Relaxed structures: In2Al2N3P

In In2Al2N3P, every P atom was replaced by As or Sb. Each began in the structure of In2Al2N3P, and the atoms and the lattice relaxed within its symmetry.

In2Al2N3P (C2), relaxed in r2SCAN (VASP):
{"group": "C2", "cell": {"a": 10.567, "b": 4.962, "c": 5.002, "beta": 115.47}, "sites": [["Al", "4c", 0.1401, 0.9008, 0.9218], ["In", "4c", 0.1331, 0.343, 0.3603], ["N", "2a", 0, 0.0787, 0], ["N", "4c", 0.2498, 0.6327, 0.2027], ["P", "2b", 0, 0.6684, 0.5]]}

In2Al2N3P (C2), relaxed in PBEsol (Quantum ESPRESSO):
{"group": "C2", "cell": {"a": 10.556, "b": 4.953, "c": 4.988, "beta": 115.51}, "sites": [["Al", "4c", 0.1404, 0.9013, 0.923], ["In", "4c", 0.1332, 0.3423, 0.3604], ["N", "2a", 0, 0.0809, 0], ["N", "4c", 0.2497, 0.632, 0.2059], ["P", "2b", 0, 0.6679, 0.5]]}

In2Al2N3P (C2), relaxed in WC (SIESTA):
{"group": "C2", "cell": {"a": 10.64, "b": 4.981, "c": 5.016, "beta": 115.4}, "sites": [["Al", "4c", 0.1404, 0.9008, 0.9226], ["In", "4c", 0.1325, 0.3431, 0.3603], ["N", "2a", 0, 0.0778, 0], ["N", "4c", 0.2498, 0.6323, 0.2042], ["P", "2b", 0, 0.6698, 0.5]]}

In2Al2N3As (C2), relaxed in r2SCAN (VASP):
{"group": "C2", "cell": {"a": 10.57, "b": 5.023, "c": 5.073, "beta": 115.43}, "sites": [["Al", "4c", 0.1427, 0.9048, 0.9294], ["As", "2b", 0, 0.6703, 0.5], ["In", "4c", 0.1349, 0.3373, 0.3582], ["N", "2a", 0, 0.0785, 0], ["N", "4c", 0.2497, 0.6336, 0.2021]]}

In2Al2N3As (C2), relaxed in PBEsol (Quantum ESPRESSO):
{"group": "C2", "cell": {"a": 10.548, "b": 5.021, "c": 5.063, "beta": 115.54}, "sites": [["Al", "4c", 0.1434, 0.9057, 0.9315], ["As", "2b", 0, 0.67, 0.5], ["In", "4c", 0.1352, 0.3363, 0.3583], ["N", "2a", 0, 0.0806, 0], ["N", "4c", 0.2496, 0.6327, 0.2054]]}

In2Al2N3As (C2), relaxed in WC (SIESTA):
{"group": "C2", "cell": {"a": 10.636, "b": 5.047, "c": 5.089, "beta": 115.39}, "sites": [["Al", "4c", 0.1433, 0.905, 0.9311], ["As", "2b", 0, 0.6723, 0.5], ["In", "4c", 0.1343, 0.3371, 0.3583], ["N", "2a", 0, 0.0777, 0], ["N", "4c", 0.2497, 0.6328, 0.2037]]}

In2Al2N3Sb (C2), relaxed in PBEsol (Quantum ESPRESSO):
{"group": "C2", "cell": {"a": 10.447, "b": 5.206, "c": 5.262, "beta": 116.11}, "sites": [["Al", "4c", 0.1507, 0.9165, 0.9491], ["In", "4c", 0.1411, 0.323, 0.3531], ["N", "2a", 0, 0.0801, 0], ["N", "4c", 0.249, 0.636, 0.2025], ["Sb", "2b", 0, 0.6689, 0.5]]}

In2Al2N3As (C2), held on the lattice of In2Al2N3P, relaxed in r2SCAN (VASP):
{"group": "C2", "cell": {"a": 10.567, "b": 4.962, "c": 5.002, "beta": 115.46}, "sites": [["Al", "4c", 0.1425, 0.9052, 0.9291], ["As", "2b", 0, 0.6696, 0.5], ["In", "4c", 0.1352, 0.3375, 0.3579], ["N", "2a", 0, 0.0776, 0], ["N", "4c", 0.2498, 0.6337, 0.2028]]}

In2Al2N3As (C2), held on the lattice of In2Al2N3P, relaxed in PBEsol (Quantum ESPRESSO):
{"group": "C2", "cell": {"a": 10.556, "b": 4.953, "c": 4.988, "beta": 115.51}, "sites": [["Al", "4c", 0.1432, 0.9061, 0.9312], ["As", "2b", 0, 0.6695, 0.5], ["In", "4c", 0.1353, 0.3366, 0.3578], ["N", "2a", 0, 0.0795, 0], ["N", "4c", 0.2497, 0.6328, 0.2061]]}
